Relaxed structures: Ta2Nb3VN6

A uniaxial stress strained Ta2Nb3VN6 along [1-100]. Positive strain is tensile. The atoms and the rest of the lattice relaxed, so that the only stress is the imposed one.

Ta2Nb3VN6 (P3m1), relaxed in PBEsol (VASP):
{"group": "P3m1", "cell": {"a": 2.904, "c": 16.943}, "sites": [["N", "1c", "2/3", "1/3", 0.1621], ["N", "1c", "2/3", "1/3", 0.3323], ["N", "1c", "2/3", "1/3", 0.5012], ["N", "1c", "2/3", "1/3", 0.671], ["N", "1c", "2/3", "1/3", 0.8405], ["N", "1c", "2/3", "1/3", 0.993], ["Nb", "1a", 0, 0, 0.2471], ["Nb", "1a", 0, 0, 0.5865], ["Nb", "1a", 0, 0, 0.7559], ["Ta", "1a", 0, 0, 0.0772], ["Ta", "1a", 0, 0, 0.4168], ["V", "1a", 0, 0, 0.9163]]}

Ta2Nb3VN6 (P3m1), relaxed in rSCAN (VASP):
{"group": "P3m1", "cell": {"a": 2.918, "c": 17.026}, "sites": [["N", "1c", "2/3", "1/3", 0.1619], ["N", "1c", "2/3", "1/3", 0.3324], ["N", "1c", "2/3", "1/3", 0.5011], ["N", "1c", "2/3", "1/3", 0.671], ["N", "1c", "2/3", "1/3", 0.8405], ["N", "1c", "2/3", "1/3", 0.9932], ["Nb", "1a", 0, 0, 0.2471], ["Nb", "1a", 0, 0, 0.5865], ["Nb", "1a", 0, 0, 0.7559], ["Ta", "1a", 0, 0, 0.0772], ["Ta", "1a", 0, 0, 0.4168], ["V", "1a", 0, 0, 0.9163]]}

Ta2Nb3VN6 (P3m1), +1% uniaxial strain along [1-100], relaxed in PBEsol (VASP):
{"group": "Cm", "cell": {"a": 5.08, "b": 2.895, "c": 16.917, "beta": 90.0}, "sites": [["N", "2a", 0.3329, 0, 0.1597], ["N", "2a", 0.3329, 0, 0.3291], ["N", "2a", 0.333, 0, 0.4988], ["N", "2a", 0.3331, 0, 0.6677], ["N", "2a", 0.3331, 0, 0.0068], ["N", "2a", 0.3332, 0, 0.8379], ["Nb", "2a", 0.0004, 0, 0.4135], ["Nb", "2a", 0.0004, 0, 0.2441], ["Nb", "2a", 0.0004, 0, 0.7529], ["Ta", "2a", 0.0004, 0, 0.5832], ["Ta", "2a", 0.0004, 0, 0.9227], ["V", "2a", 0.4998, 0.5, 0.0837]]}

Ta2Nb3VN6 (P3m1), +2% uniaxial strain along [1-100], relaxed in PBEsol (VASP):
{"group": "Cm", "cell": {"a": 5.13, "b": 2.887, "c": 16.894, "beta": 90.0}, "sites": [["N", "2a", 0.3326, 0, 0.1599], ["N", "2a", 0.3327, 0, 0.3292], ["N", "2a", 0.3329, 0, 0.0066], ["N", "2a", 0.3329, 0, 0.4988], ["N", "2a", 0.333, 0, 0.6676], ["N", "2a", 0.3331, 0, 0.8378], ["Nb", "2a", 0.0007, 0, 0.2441], ["Nb", "2a", 0.0007, 0, 0.4135], ["Nb", "2a", 0.0008, 0, 0.7529], ["Ta", "2a", 0.0006, 0, 0.9227], ["Ta", "2a", 0.0007, 0, 0.5832], ["V", "2a", 0.4993, 0.5, 0.0837]]}

Ta2Nb3VN6 (P3m1), +3% uniaxial strain along [1-100], relaxed in PBEsol (VASP):
{"group": "Cm", "cell": {"a": 5.18, "b": 2.881, "c": 16.872, "beta": 90.0}, "sites": [["N", "2a", 0.3323, 0, 0.16], ["N", "2a", 0.3326, 0, 0.3292], ["N", "2a", 0.3327, 0, 0.0065], ["N", "2a", 0.3329, 0, 0.4988], ["N", "2a", 0.333, 0, 0.6676], ["N", "2a", 0.333, 0, 0.8378], ["Nb", "2a", 0.0008, 0, 0.2442], ["Nb", "2a", 0.001, 0, 0.4135], ["Nb", "2a", 0.0011, 0, 0.7528], ["Ta", "2a", 0.0008, 0, 0.9227], ["Ta", "2a", 0.0009, 0, 0.5832], ["V", "2a", 0.4986, 0.5, 0.0837]]}

Ta2Nb3VN6 (P3m1), +3% uniaxial strain along [1-100], relaxed in rSCAN (VASP):
{"group": "Cm", "cell": {"a": 5.205, "b": 2.895, "c": 16.962, "beta": 90.01}, "sites": [["N", "2a", 0.3326, 0, 0.1598], ["N", "2a", 0.3329, 0, 0.3292], ["N", "2a", 0.333, 0, 0.0063], ["N", "2a", 0.3331, 0, 0.4991], ["N", "2a", 0.3332, 0, 0.6675], ["N", "2a", 0.3333, 0, 0.838], ["Nb", "2a", 0.0005, 0, 0.2441], ["Nb", "2a", 0.0007, 0, 0.4136], ["Nb", "2a", 0.0009, 0, 0.7529], ["Ta", "2a", 0.0006, 0, 0.5832], ["Ta", "2a", 0.0006, 0, 0.9227], ["V", "2a", 0.4986, 0.5, 0.0836]]}

Ta2Nb3VN6 (P3m1), +3% uniaxial strain along [1-100], other dimensions held, relaxed in PBEsol (VASP):
{"group": "Cm", "cell": {"a": 5.18, "b": 2.904, "c": 16.943, "beta": 90.0}, "sites": [["N", "2a", 0.3326, 0, 0.1601], ["N", "2a", 0.3328, 0, 0.3293], ["N", "2a", 0.3329, 0, 0.0063], ["N", "2a", 0.333, 0, 0.4989], ["N", "2a", 0.3332, 0, 0.8378], ["N", "2a", 0.3332, 0, 0.6676], ["Nb", "2a", 0.0006, 0, 0.2442], ["Nb", "2a", 0.0008, 0, 0.4135], ["Nb", "2a", 0.0008, 0, 0.7528], ["Ta", "2a", 0.0006, 0, 0.9226], ["Ta", "2a", 0.0007, 0, 0.5832], ["V", "2a", 0.4988, 0.5, 0.0837]]}
